Relaxed structures: TiAg

In TiAg, every Ag atom was replaced by Li or Pd. Each began in the structure of TiAg, and the atoms and the lattice relaxed within its symmetry.

TiAg (P4/nmm), relaxed in PBEsol (VASP):
{"group": "P4/nmm", "origin": 2, "cell": {"a": 2.865, "c": 8.078}, "sites": [["Ag", "2c", 0.25, 0.25, 0.3727], ["Ti", "2c", 0.25, 0.25, 0.8839]]}

TiAg (P4/nmm), relaxed in OFR2 (VASP):
{"group": "P4/nmm", "origin": 2, "cell": {"a": 2.878, "c": 8.092}, "sites": [["Ag", "2c", 0.25, 0.25, 0.3727], ["Ti", "2c", 0.25, 0.25, 0.8837]]}

TiLi (P4/nmm), relaxed in PBEsol (VASP):
{"group": "P4/nmm", "origin": 2, "cell": {"a": 2.791, "c": 9.23}, "sites": [["Li", "2c", 0.25, 0.25, 0.3674], ["Ti", "2c", 0.25, 0.25, 0.8986]]}

TiLi (P4/nmm), relaxed in r2SCAN (VASP):
{"group": "P4/nmm", "origin": 2, "cell": {"a": 2.835, "c": 9.21}, "sites": [["Li", "2c", 0.25, 0.25, 0.3698], ["Ti", "2c", 0.25, 0.25, 0.898]]}

TiLi (P4/nmm), relaxed in OFR2 (VASP):
{"group": "P4/nmm", "origin": 2, "cell": {"a": 2.801, "c": 9.34}, "sites": [["Li", "2c", 0.25, 0.25, 0.3654], ["Ti", "2c", 0.25, 0.25, 0.8993]]}

TiPd (P4/nmm), relaxed in PBEsol (VASP):
{"group": "P4/nmm", "origin": 2, "cell": {"a": 3.206, "c": 5.953}, "sites": [["Pd", "2c", 0.25, 0.25, 0.3579], ["Ti", "2c", 0.25, 0.25, 0.8542]]}

TiPd (P4/nmm), relaxed in OFR2 (VASP):
{"group": "P4/nmm", "origin": 2, "cell": {"a": 3.215, "c": 5.982}, "sites": [["Pd", "2c", 0.25, 0.25, 0.3581], ["Ti", "2c", 0.25, 0.25, 0.8528]]}

TiPd (P4/nmm), held on the lattice of TiAg, relaxed in PBEsol (VASP):
{"group": "P4/nmm", "origin": 2, "cell": {"a": 2.865, "c": 8.078}, "sites": [["Pd", "2c", 0.25, 0.25, 0.3608], ["Ti", "2c", 0.25, 0.25, 0.8695]]}

TiPd (P4/nmm), held on the lattice of TiAg, relaxed in r2SCAN (VASP):
{"group": "P4/nmm", "origin": 2, "cell": {"a": 2.896, "c": 8.181}, "sites": [["Pd", "2c", 0.25, 0.25, 0.3548], ["Ti", "2c", 0.25, 0.25, 0.8704]]}

TiPd (P4/nmm), held on the lattice of TiAg, relaxed in OFR2 (VASP):
{"group": "P4/nmm", "origin": 2, "cell": {"a": 2.878, "c": 8.092}, "sites": [["Pd", "2c", 0.25, 0.25, 0.3577], ["Ti", "2c", 0.25, 0.25, 0.8695]]}
